Relaxed structures: Si2SnGe

In Si2SnGe, one Ge atom in 8 was replaced by Ga, As or Bi. All runs used one cell of 32 atoms, in which the atoms and the lattice relaxed.

Ga substituting for Ge in Si2SnGe (P-4m2), 1 in 8, relaxed in r2SCAN (VASP):
{"group": "I-42m", "cell": {"a": 11.537, "c": 11.617}, "sites": [["Ga", "2b", 0, 0, 0.5], ["Ge", "2a", 0, 0, 0], ["Ge", "4c", 0, 0.5, 0], ["Ge", "8i", 0.2494, 0.2494, 0.9984], ["Si", "8i", 0.1243, 0.1243, 0.8836], ["Si", "8i", 0.125, 0.125, 0.3858], ["Si", "16j", 0.1248, 0.3747, 0.6152], ["Sn", "16j", 0.0015, 0.2498, 0.2505]]}

Ga substituting for Ge in Si2SnGe (P-4m2), 1 in 8, relaxed in PBEsol (GPAW):
{"group": "I-42m", "cell": {"a": 11.533, "c": 11.599}, "sites": [["Ga", "2b", 0, 0, 0.5], ["Ge", "2a", 0, 0, 0], ["Ge", "4c", 0, 0.5, 0], ["Ge", "8i", 0.2492, 0.2492, 0.9984], ["Si", "8i", 0.1241, 0.1241, 0.8831], ["Si", "8i", 0.1254, 0.1254, 0.3852], ["Si", "16j", 0.1248, 0.3747, 0.6154], ["Sn", "16j", 0.0015, 0.25, 0.2504]]}

As substituting for Ge in Si2SnGe (P-4m2), 1 in 8, relaxed in r2SCAN (VASP):
{"group": "I-42m", "cell": {"a": 11.602, "c": 11.553}, "sites": [["As", "2a", 0, 0, 0], ["Ge", "2b", 0, 0, 0.5], ["Ge", "4c", 0, 0.5, 0], ["Ge", "8i", 0.2489, 0.2489, 0.501], ["Si", "8i", 0.1246, 0.1246, 0.3847], ["Si", "8i", 0.1274, 0.1274, 0.884], ["Si", "16j", 0.1246, 0.3746, 0.6158], ["Sn", "16j", 0.0011, 0.2499, 0.2498]]}

Bi substituting for Ge in Si2SnGe (P-4m2), 1 in 8, relaxed in r2SCAN (VASP):
{"group": "I-42m", "cell": {"a": 11.676, "c": 11.662}, "sites": [["Bi", "2a", 0, 0, 0], ["Ge", "2b", 0, 0, 0.5], ["Ge", "4c", 0, 0.5, 0], ["Ge", "8i", 0.2454, 0.2454, 0.5005], ["Si", "8i", 0.1226, 0.1226, 0.3839], ["Si", "8i", 0.1385, 0.1385, 0.8735], ["Si", "16j", 0.1241, 0.3758, 0.1141], ["Sn", "16j", 0.001, 0.2531, 0.2521]]}
